Relaxed structures: SnGe12Si3

In SnGe12Si3, every Si atom was replaced by C or Pb. Each began in the structure of SnGe12Si3, and the atoms and the lattice relaxed within its symmetry.

SnGe12C3 (Pm), relaxed in PBEsol (GPAW):
{"group": "Pm", "cell": {"a": 6.564, "b": 3.75, "c": 12.512, "beta": 99.81}, "sites": [["C", "1a", 0.5832, 0, 0.6998], ["C", "1a", 0.734, 0, 0.2457], ["C", "1b", 0.7918, 0.5, 0.9251], ["Ge", "1a", 0.0089, 0, 0.1873], ["Ge", "1a", 0.2992, 0, 0.7474], ["Ge", "1a", 0.3119, 0, 0.9424], ["Ge", "1a", 0.5281, 0, 0.5327], ["Ge", "1a", 0.7802, 0, 0.4068], ["Ge", "1a", 0.9425, 0, 0.9797], ["Ge", "1b", 0.0684, 0.5, 0.7013], ["Ge", "1b", 0.2457, 0.5, 0.2437], ["Ge", "1b", 0.3468, 0.5, 0.4432], ["Ge", "1b", 0.5373, 0.5, 0.9958], ["Ge", "1b", 0.5958, 0.5, 0.1913], ["Ge", "1b", 0.7283, 0.5, 0.7612], ["Sn", "1b", 0.998, 0.5, 0.4967]]}

SnGe12C3 (Pm), relaxed in LDA (CP2K):
{"group": "Pm", "cell": {"a": 6.463, "b": 3.697, "c": 12.279, "beta": 99.82}, "sites": [["C", "1a", 0.5795, 0, 0.6984], ["C", "1a", 0.7371, 0, 0.2471], ["C", "1b", 0.7897, 0.5, 0.9249], ["Ge", "1a", 0.0113, 0, 0.1878], ["Ge", "1a", 0.296, 0, 0.747], ["Ge", "1a", 0.3142, 0, 0.9421], ["Ge", "1a", 0.5267, 0, 0.5303], ["Ge", "1a", 0.7838, 0, 0.4085], ["Ge", "1a", 0.945, 0, 0.9801], ["Ge", "1b", 0.0678, 0.5, 0.7003], ["Ge", "1b", 0.2464, 0.5, 0.2444], ["Ge", "1b", 0.3442, 0.5, 0.4443], ["Ge", "1b", 0.5364, 0.5, 0.9965], ["Ge", "1b", 0.596, 0.5, 0.1917], ["Ge", "1b", 0.7287, 0.5, 0.7608], ["Sn", "1b", 0.9972, 0.5, 0.4957]]}

SnGe12Pb3 (Pm), relaxed in PBEsol (GPAW):
{"group": "Pm", "cell": {"a": 7.354, "b": 4.204, "c": 13.986, "beta": 99.85}, "sites": [["Ge", "1a", 0.0252, 0, 0.0107], ["Ge", "1a", 0.085, 0, 0.1888], ["Ge", "1a", 0.237, 0, 0.7586], ["Ge", "1a", 0.3079, 0, 0.9387], ["Ge", "1a", 0.493, 0, 0.4871], ["Ge", "1a", 0.8031, 0, 0.4404], ["Ge", "1b", 0.07, 0.5, 0.6964], ["Ge", "1b", 0.2525, 0.5, 0.249], ["Ge", "1b", 0.3203, 0.5, 0.4292], ["Ge", "1b", 0.4769, 0.5, 0.999], ["Ge", "1b", 0.5369, 0.5, 0.178], ["Ge", "1b", 0.7677, 0.5, 0.749], ["Pb", "1a", 0.5558, 0, 0.6842], ["Pb", "1a", 0.7492, 0, 0.244], ["Pb", "1b", 0.8137, 0.5, 0.9443], ["Sn", "1b", 0.0057, 0.5, 0.5027]]}

SnGe12Pb3 (Pm), relaxed in LDA (CP2K):
{"group": "Pm", "cell": {"a": 7.202, "b": 4.136, "c": 13.721, "beta": 99.97}, "sites": [["Ge", "1a", 0.023, 0, 0.0097], ["Ge", "1a", 0.083, 0, 0.1885], ["Ge", "1a", 0.2382, 0, 0.7585], ["Ge", "1a", 0.3089, 0, 0.939], ["Ge", "1a", 0.4934, 0, 0.4881], ["Ge", "1a", 0.8027, 0, 0.4397], ["Ge", "1b", 0.0693, 0.5, 0.6966], ["Ge", "1b", 0.2522, 0.5, 0.2486], ["Ge", "1b", 0.3203, 0.5, 0.4292], ["Ge", "1b", 0.4792, 0.5, 0.9992], ["Ge", "1b", 0.5392, 0.5, 0.1787], ["Ge", "1b", 0.7657, 0.5, 0.7491], ["Pb", "1a", 0.5569, 0, 0.6846], ["Pb", "1a", 0.7483, 0, 0.244], ["Pb", "1b", 0.8147, 0.5, 0.944], ["Sn", "1b", 0.005, 0.5, 0.5026]]}
